Relaxed structures: V5Mn6Ga

In V5Mn6Ga, one V atom in 10 (site 2 of 3) was replaced by Cr, Sn or Ta. All runs used one cell of 24 atoms, in which the atoms and the lattice relaxed.

V5Mn6Ga (C2/m), spin-polarized, relaxed in r2SCAN (doubtful):
{"group": "C2/m", "cell": {"a": 7.316, "b": 12.703, "c": 4.234, "beta": 125.36}, "sites": [["Ga", "2d", 0, 0.5, 0.5], ["Mn", "4i", 0.2424, 0, 0.7424], ["Mn", "8j", 0.2474, 0.1683, 0.2474], ["V", "2a", 0, 0, 0], ["V", "4g", 0, 0.3386, 0], ["V", "4h", 0, 0.1681, 0.5]]}

V5Mn6Ga (started in C2/m), spin-polarized, relaxed in PBEsol (doubtful: it relaxed to a cell whose proportions differ from the given one's by over 8%):
{"group": "Immm", "cell": {"a": 4.017, "b": 5.706, "c": 12.068}, "sites": [["Ga", "2d", 0, 0.5, 0], ["Mn", "4h", 0, 0.2616, 0.5], ["Mn", "8l", 0, 0.2457, 0.1699], ["V", "2a", 0, 0, 0], ["V", "4i", 0, 0, 0.3387], ["V", "4j", 0, 0.5, 0.3312]]}

Cr substituting for V (site 2 of 3) in V5Mn6Ga (C2/m), 1 in 10, spin-polarized, relaxed in r2SCAN (doubtful):
24
Lattice="-2.1278 -2.9912 6.3837 2.1278 2.9912 6.3837 -4.2546 5.9818 0" pbc="T T T"
V 0 0 0.004
V -2.127 2.991 2.06
Mn 0.001 1.478 2.153
Mn -4.255 4.503 2.153
Mn -2.112 1.518 4.234
V -4.254 2.973 4.24
V -0.001 3.009 4.24
Mn -2.143 4.464 4.234
V 0 0 4.327
Ga -2.111 -0.006 6.39
Mn -4.253 1.542 6.39
Mn -0.001 1.548 6.391
V -2.127 2.991 6.383
Mn -4.253 4.433 6.391
Mn -0.002 4.44 6.39
Ga -2.143 5.988 6.39
V 0 0 8.451
Mn -2.127 1.502 8.517
V -4.25 2.989 8.533
V -0.005 2.993 8.533
Mn -2.128 4.48 8.517
Mn 0.015 1.471 10.619
Mn -4.27 4.511 10.619
Cr -2.127 2.991 10.667

Cr substituting for V (site 2 of 3) in V5Mn6Ga (C2/m), 1 in 10, spin-polarized, relaxed in PBEsol (doubtful: it relaxed to a cell whose proportions differ from the given one's by over 8%):
24
Lattice="-2.007 -2.8434 6.0172 2.007 2.8434 6.0172 -4.015 5.6875 0" pbc="T T T"
V 0 0 0.003
V -2.007 2.844 1.939
Mn -0.002 1.399 2.051
Mn -4.013 4.288 2.051
Mn -2.023 1.439 3.974
V -4.015 2.838 3.99
V 0 2.849 3.99
Mn -1.992 4.248 3.974
V 0 0 4.074
Ga -2 -0.001 6.02
Mn -4.013 1.466 5.993
Mn -0.002 1.493 6.019
V -2.007 2.844 6.016
Mn -4.013 4.194 6.019
Mn -0.002 4.221 5.993
Ga -2.015 5.688 6.02
V 0 0 7.962
Mn -2.009 1.453 8.067
V -4.01 2.843 8.055
V -0.005 2.845 8.055
Mn -2.006 4.235 8.067
Mn -0.015 1.405 9.991
Mn -4 4.283 9.991
Cr -2.007 2.844 10.083

Sn substituting for V (site 2 of 3) in V5Mn6Ga (C2/m), 1 in 10, spin-polarized, relaxed in r2SCAN (doubtful):
24
Lattice="-2.1528 -3.0364 6.4609 2.1528 3.0364 6.4609 -4.3102 6.0759 0" pbc="T T T"
V 0 0 0.018
V -2.155 3.038 2.105
Mn 0.002 1.489 2.188
Mn -4.312 4.587 2.188
Mn -2.064 1.587 4.292
V -4.31 2.999 4.29
V 0 3.077 4.29
Mn -2.246 4.489 4.292
V 0 0 4.372
Ga -2.078 -0.035 6.487
Mn -4.307 1.586 6.535
Mn -0.008 1.6 6.462
V -2.155 3.038 6.463
Mn -4.302 4.476 6.462
Mn -0.003 4.49 6.535
Ga -2.232 6.111 6.487
V 0 0 8.541
Mn -2.152 1.478 8.543
Mn -2.158 4.598 8.543
V -4.3 3.036 8.644
V -0.011 3.039 8.644
Mn 0.091 1.444 10.745
Sn -2.155 3.038 10.728
Mn -4.401 4.632 10.745

Sn substituting for V (site 2 of 3) in V5Mn6Ga (C2/m), 1 in 10, spin-polarized, relaxed in PBEsol (doubtful: it relaxed to a cell whose proportions differ from the given one's by over 8%):
24
Lattice="-2.0264 -2.8749 6.1077 2.0264 2.8749 6.1077 -4.0515 5.7489 0" pbc="T T T"
V 0 0 0.021
V -2.026 2.874 1.975
Mn 0.006 1.401 2.064
Mn -4.058 4.348 2.064
Mn -1.932 1.503 4.033
V -4.054 2.86 4.039
V 0.002 2.889 4.039
Mn -2.119 4.246 4.033
V 0 0 4.143
Ga -1.989 -0.017 6.123
Mn -0.003 1.508 6.114
V -2.026 2.874 6.107
Mn -4.049 4.241 6.114
Ga -2.062 5.765 6.123
Mn -4.053 1.541 6.184
Mn 0.002 4.207 6.184
V 0 0 8.071
Mn -2.02 1.41 8.117
Mn -2.032 4.339 8.117
V -4.054 2.874 8.165
V 0.002 2.874 8.165
Mn 0.096 1.368 10.142
Mn -4.147 4.381 10.142
Sn -2.026 2.874 10.198

Ta substituting for V (site 2 of 3) in V5Mn6Ga (C2/m), 1 in 10, spin-polarized, relaxed in r2SCAN (doubtful):
24
Lattice="-2.1215 -2.9919 6.3703 2.1215 2.9919 6.3703 -4.2432 5.984 0" pbc="T T T"
Mn 0 1.479 2.14
V -2.122 2.992 2.064
Mn -4.243 4.505 2.14
Mn -2.099 1.525 4.227
V -4.244 3.004 4.227
V 0.001 2.98 4.227
Mn -2.145 4.459 4.227
V 0 0 4.307
Ga -2.123 -0.003 6.367
Mn 0 1.539 6.362
Mn -4.243 1.566 6.408
V -2.122 2.992 6.37
Mn -4.243 4.445 6.362
Mn 0 4.418 6.408
Ga -2.12 5.987 6.367
V 0 0 8.42
Mn -2.121 1.504 8.5
V -4.251 2.996 8.505
V 0.008 2.988 8.505
Mn -2.122 4.48 8.5
Mn 0.023 1.465 10.596
Mn -4.266 4.519 10.596
Ta -2.122 2.992 10.692
V 0 0 12.739

Ta substituting for V (site 2 of 3) in V5Mn6Ga (C2/m), 1 in 10, spin-polarized, relaxed in PBEsol (doubtful: it relaxed to a cell whose proportions differ from the given one's by over 8%):
24
Lattice="-2.0182 -2.874 6.0732 2.0182 2.874 6.0732 -4.037 5.7485 0" pbc="T T T"
V -2.019 2.874 1.965
Mn 0.002 1.408 2.054
Mn -4.039 4.34 2.054
Mn -1.977 1.483 4.009
V 0 2.849 4.016
V -4.037 2.899 4.016
Mn -2.061 4.265 4.009
V 0 0 4.115
Ga -2.008 -0.005 6.079
Mn -4.037 1.538 6.127
Mn 0 1.498 6.072
V -2.019 2.874 6.076
Mn 0 4.211 6.127
Mn -4.037 4.251 6.072
Ga -2.029 5.754 6.079
V 0 0 8.027
Mn -2.015 1.443 8.112
V -4.057 2.879 8.105
V 0.02 2.87 8.105
Mn -2.022 4.306 8.112
Mn 0.041 1.389 10.082
Mn -4.078 4.359 10.082
Ta -2.019 2.874 10.193
V 0 0 12.142
